Hf3TiIr6 (Amm2)

Hf3TiIr6 was modelled from Hf2Pt3 (I4/mmm) by replacing 25% of the Hf by Ti in an ordered pattern, then replacing Pt by Ir.

r2SCAN: meta-GGA DFT (VASP), gave the structure
PBEsol: plane-wave DFT (VASP), relaxed for itself
PET-OMat-S: machine-learned potential, relaxed for itself
SG4: plane-wave DFT (VASP), relaxed for itself

Computing times, on virtual CPUs of a shared Intel Xeon server
Method | k-points | One run
r2SCAN (VASP) | 7×7×7 | not given
r2SCAN (GPAW) | 7×7×7 | 8.9 min on 8 CPUs
PBEsol (VASP) | 7×7×7 | not given
SG4 (VASP) | 7×7×7 | not given
PET-OMat-S | n/a | under 1 s on 1 CPU
PBEsol+DMFT (w2dynamics) | 8×8×8 | not given
One run is the wall time to compute the 10-atom cell from scratch, at fixed geometry with those k-points, plus any analysis of its bands, orbitals and charges, which differs between methods. DMFT's k-points and times are for primitive cells, which can have fewer atoms, and one run covers its bands and all the iterations of its loop.

A machine-learned potential finds that this structure, once disturbed, distorts and gains at least 57 meV per atom. SG4 is a GGA for solids, built on the semiclassical atom's expansion to fourth order. The density of states is a broadened average over interpolated bands, and can be 20% or more from the value at the Fermi level itself.

The crystal is orthorhombic, Amm2 (No. 38), with a = 4.636 Å, b = 4.640 Å, c = 15.305 Å. Its sites are Ti 2a (0, 0, 0.3855); Hf 2b (1/2, 0, 0.8945), 2b (1/2, 0, 0.1071), 2a (0, 0, 0.6036); Ir 2a (0, 0, 0.9988), 2b (1/2, 0, 0.4989), 2a (0, 0, 0.1947), 2b (1/2, 0, 0.6921), 2b (1/2, 0, 0.3129), 2a (0, 0, 0.8121).

At 0 K, PET-OMat-S finds it unstable, with imaginary vibration at the zone centre (down to 38i cm⁻¹).

Formation energy (eV/atom): r2SCAN gives −0.774, PBEsol gives −0.660, PET-OMat-S gives −0.685, SG4 gives −0.633
Volume per atom (Å³): r2SCAN gives 16.46, PBEsol gives 16.15, PET-OMat-S gives 16.75, SG4 gives 16.14
Density of states at E_F (states/eV per atom): r2SCAN gives 0.76, PBEsol gives 0.80, SG4 gives 0.82

It has no band gap in r2SCAN, and the states at the Fermi level are mainly Ir d. Dynamical mean-field theory (PBEsol+DMFT in w2dynamics; U = 3.7 eV and J = 0.57 eV on Ti d) describes the paramagnet at 600 K. Such results depend on U and J. The paramagnet is a Fermi liquid. It has a mass enhancement of 1.0 and no large unscreened d moment.